Relaxed structures: Sb4S3Te3

One point defect at a time was put into Sb4S3Te3: S vacancy (site 2 of 3); S-on-Te antisite (site 2 of 3); H interstitial. The perfect cell has 30 atoms. Its lattice was held, and the atoms relaxed.

Sb4S3Te3 (Cm), relaxed in PBE+D3(BJ) (VASP):
{"group": "Cm", "cell": {"a": 7.057, "b": 4.074, "c": 19.069, "beta": 97.09}, "sites": [["S", "2a", 0.0042, 0, 0.0121], ["S", "2a", 0.3899, 0, 0.171], ["S", "2a", 0.4981, 0, 0.4944], ["Sb", "2a", 0.1929, 0, 0.5816], ["Sb", "2a", 0.1995, 0.5, 0.1001], ["Sb", "2a", 0.3019, 0.5, 0.4044], ["Sb", "2a", 0.3084, 0, 0.9222], ["Te", "2a", 0.1037, 0, 0.3103], ["Te", "2a", 0.1097, 0.5, 0.8272], ["Te", "2a", 0.3917, 0.5, 0.6767]]}

A neutral S vacancy (site 2 of 3) in Sb4S3Te3 (Cm), 30-atom cell, relaxed in PBE+D3(BJ) (VASP):
29
Lattice="6.1116 -3.5285 0 0 -7.057 0 -2.0372 1.1762 -18.9233" pbc="T T T"
Sb 0 -7.052 -17.416
Sb 4.075 -7.058 -17.433
Sb 2.033 -3.531 -17.416
Te 0.007 -4.709 -15.6
Te 4.071 -4.702 -15.621
Te 2.033 -1.174 -15.621
Te 2.064 -5.896 -12.806
Te 4.043 -2.364 -12.747
Te -0.006 -2.319 -12.747
Sb 0.009 -6.883 -10.971
Sb 1.891 -3.624 -10.971
Sb 4.231 -7.148 -10.934
S 4.093 -4.687 -9.347
S 2.031 -1.201 -9.347
Sb 2.056 -5.892 -7.753
Sb 4.07 -2.354 -7.752
Sb -0.001 -2.348 -7.752
Te 2.07 -3.52 -5.961
Te 0.009 -0.033 -5.961
Te 4.042 -7.039 -5.93
S -0.059 -4.671 -3.246
S 4.119 -4.676 -3.236
S 2.035 -1.229 -3.236
Sb 2.035 -5.88 -1.85
Sb -0.007 -2.348 -1.903
Sb 4.067 -2.349 -1.903
S 0.049 -7.014 -0.215
S 4.029 -7.031 -0.212
S 2.025 -3.593 -0.215

A neutral S-on-Te antisite (site 2 of 3) in Sb4S3Te3 (Cm), 30-atom cell, relaxed in PBE+D3(BJ) (VASP):
30
Lattice="6.1116 -3.5285 0 0 -7.057 0 -2.0372 1.1762 -18.9233" pbc="T T T"
Sb 4.077 -7.044 -17.466
Sb 2.027 -3.537 -17.466
Sb 0.021 -0.012 -17.465
Te 0.001 -4.708 -15.666
Te 4.078 -4.703 -15.666
Te 2.041 -1.178 -15.651
Te 2.03 -5.883 -12.769
Te 4.076 -2.353 -12.776
Te -0.002 -2.345 -12.769
Sb 4.07 -7.053 -10.954
Sb 2.032 -3.527 -10.954
Sb -0.003 0.002 -10.994
S 0.001 -4.657 -9.301
S 4.034 -4.73 -9.301
S 2.077 -1.199 -9.304
Sb 1.983 -5.915 -7.598
Sb 4.135 -2.387 -7.602
Sb 0.003 -2.288 -7.598
S 0 0 -6.241
Te 4.077 -7.058 -5.823
Te 2.04 -3.531 -5.823
S -0.006 -4.744 -3.263
S 4.106 -4.68 -3.263
S 2.006 -1.158 -3.264
Sb 2.013 -5.891 -1.927
Sb 4.091 -2.362 -1.924
Sb -0.003 -2.326 -1.927
S 0.003 -0.001 -0.274
S 4.079 -7.049 -0.22
S 2.032 -3.536 -0.22

A neutral H interstitial in Sb4S3Te3 (Cm), 30-atom cell, relaxed in PBE+D3(BJ) (VASP):
31
Lattice="6.1116 -3.5285 0 0 -7.057 0 -2.0372 1.1762 -18.9233" pbc="T T T"
Sb 0.04 -7.055 -17.511
Sb 4.101 -7.039 -17.52
Sb 2.071 -3.505 -17.526
Te 2.052 -8.232 -15.705
Te 0.027 -4.69 -15.731
Te 4.087 -4.692 -15.726
Te 4.237 -9.316 -12.899
Te 2.111 -5.842 -12.84
Te 0.069 -2.304 -12.836
Sb 2.224 -3.416 -11.147
Sb 0.098 -7.042 -11.03
Sb 4.132 -6.974 -11.038
S 0.216 -4.578 -9.493
S 2.069 -8.222 -9.346
S 4.114 -4.682 -9.345
H -0.875 -5.195 -8.801
Sb 2.067 -5.914 -7.64
Sb -0.009 -2.318 -7.641
Sb 3.917 -2.453 -7.386
Te 4.054 -7.05 -5.818
Te 0.006 -0.022 -5.821
Te 1.879 -3.627 -5.725
S -0.02 -4.707 -3.262
S 4.127 -4.649 -3.257
S 2.071 -8.245 -3.249
Sb 2.034 -5.885 -1.916
Sb 4.073 -2.355 -1.908
Sb -0.004 -2.333 -1.915
S 0.06 -7.041 -0.279
S 4.076 -7.023 -0.263
S 2.015 -3.553 -0.252
